Relaxed structures: ZrIrPdAl

In ZrIrPdAl, every Ir atom was replaced by Cu or Rh. Each began in the structure of ZrIrPdAl, and the atoms and the lattice relaxed within its symmetry.

ZrIrPdAl (F-43m), relaxed in LDA (Quantum ESPRESSO):
{"group": "F-43m", "cell": {"a": 6.298}, "sites": [["Al", "4b", 0, 0, 0.5], ["Ir", "4c", 0.25, 0.25, 0.25], ["Pd", "4d", 0.25, 0.25, 0.75], ["Zr", "4a", 0, 0, 0]]}

ZrIrPdAl (F-43m), relaxed in mBEEF (VASP):
{"group": "F-43m", "cell": {"a": 6.333}, "sites": [["Al", "4b", 0, 0, 0.5], ["Ir", "4c", 0.25, 0.25, 0.25], ["Pd", "4d", 0.25, 0.25, 0.75], ["Zr", "4a", 0, 0, 0]]}

ZrIrPdAl (F-43m), relaxed in r2SCAN+D3(BJ)-ATM (our DFT code):
{"group": "F-43m", "cell": {"a": 6.359}, "sites": [["Al", "4b", 0, 0, 0.5], ["Ir", "4c", 0.25, 0.25, 0.25], ["Pd", "4d", 0.25, 0.25, 0.75], ["Zr", "4a", 0, 0, 0]]}

ZrCuPdAl (F-43m), relaxed in mBEEF (VASP):
{"group": "F-43m", "cell": {"a": 6.299}, "sites": [["Al", "4b", 0, 0, 0.5], ["Cu", "4c", 0.25, 0.25, 0.25], ["Pd", "4d", 0.25, 0.25, 0.75], ["Zr", "4a", 0, 0, 0]]}

ZrCuPdAl (F-43m), relaxed in r2SCAN+D3(BJ)-ATM (our DFT code):
{"group": "F-43m", "cell": {"a": 6.304}, "sites": [["Al", "4b", 0, 0, 0.5], ["Cu", "4c", 0.25, 0.25, 0.25], ["Pd", "4d", 0.25, 0.25, 0.75], ["Zr", "4a", 0, 0, 0]]}

ZrRhPdAl (F-43m), unstable to distortion according to a learned potential, relaxed in PBEsol (our DFT code):
{"group": "F-43m", "cell": {"a": 6.328}, "sites": [["Al", "4b", 0, 0, 0.5], ["Pd", "4d", 0.25, 0.25, 0.75], ["Rh", "4c", 0.25, 0.25, 0.25], ["Zr", "4a", 0, 0, 0]]}

ZrRhPdAl (F-43m), unstable to distortion according to a learned potential, relaxed in LDA (Quantum ESPRESSO):
{"group": "F-43m", "cell": {"a": 6.28}, "sites": [["Al", "4b", 0, 0, 0.5], ["Pd", "4d", 0.25, 0.25, 0.75], ["Rh", "4c", 0.25, 0.25, 0.25], ["Zr", "4a", 0, 0, 0]]}

ZrRhPdAl (F-43m), unstable to distortion according to a learned potential, relaxed in mBEEF (VASP):
{"group": "F-43m", "cell": {"a": 6.335}, "sites": [["Al", "4b", 0, 0, 0.5], ["Pd", "4d", 0.25, 0.25, 0.75], ["Rh", "4c", 0.25, 0.25, 0.25], ["Zr", "4a", 0, 0, 0]]}

ZrRhPdAl (F-43m), unstable to distortion according to a learned potential, relaxed in r2SCAN+D3(BJ)-ATM (our DFT code):
{"group": "F-43m", "cell": {"a": 6.346}, "sites": [["Al", "4b", 0, 0, 0.5], ["Pd", "4d", 0.25, 0.25, 0.75], ["Rh", "4c", 0.25, 0.25, 0.25], ["Zr", "4a", 0, 0, 0]]}

ZrCuPdAl (F-43m), held on the lattice of ZrIrPdAl, relaxed in r2SCAN (our DFT code):
{"group": "F-43m", "cell": {"a": 6.375}, "sites": [["Al", "4b", 0, 0, 0.5], ["Cu", "4c", 0.25, 0.25, 0.25], ["Pd", "4d", 0.25, 0.25, 0.75], ["Zr", "4a", 0, 0, 0]]}

ZrCuPdAl (F-43m), held on the lattice of ZrIrPdAl, relaxed in PBEsol (our DFT code):
{"group": "F-43m", "cell": {"a": 6.342}, "sites": [["Al", "4b", 0, 0, 0.5], ["Cu", "4c", 0.25, 0.25, 0.25], ["Pd", "4d", 0.25, 0.25, 0.75], ["Zr", "4a", 0, 0, 0]]}

ZrCuPdAl (F-43m), held on the lattice of ZrIrPdAl, relaxed in LDA (Quantum ESPRESSO):
{"group": "F-43m", "cell": {"a": 6.298}, "sites": [["Al", "4b", 0, 0, 0.5], ["Cu", "4c", 0.25, 0.25, 0.25], ["Pd", "4d", 0.25, 0.25, 0.75], ["Zr", "4a", 0, 0, 0]]}

ZrCuPdAl (F-43m), held on the lattice of ZrIrPdAl, relaxed in mBEEF (VASP):
{"group": "F-43m", "cell": {"a": 6.333}, "sites": [["Al", "4b", 0, 0, 0.5], ["Cu", "4c", 0.25, 0.25, 0.25], ["Pd", "4d", 0.25, 0.25, 0.75], ["Zr", "4a", 0, 0, 0]]}

ZrCuPdAl (F-43m), held on the lattice of ZrIrPdAl, relaxed in r2SCAN+D3(BJ)-ATM (our DFT code):
{"group": "F-43m", "cell": {"a": 6.359}, "sites": [["Al", "4b", 0, 0, 0.5], ["Cu", "4c", 0.25, 0.25, 0.25], ["Pd", "4d", 0.25, 0.25, 0.75], ["Zr", "4a", 0, 0, 0]]}
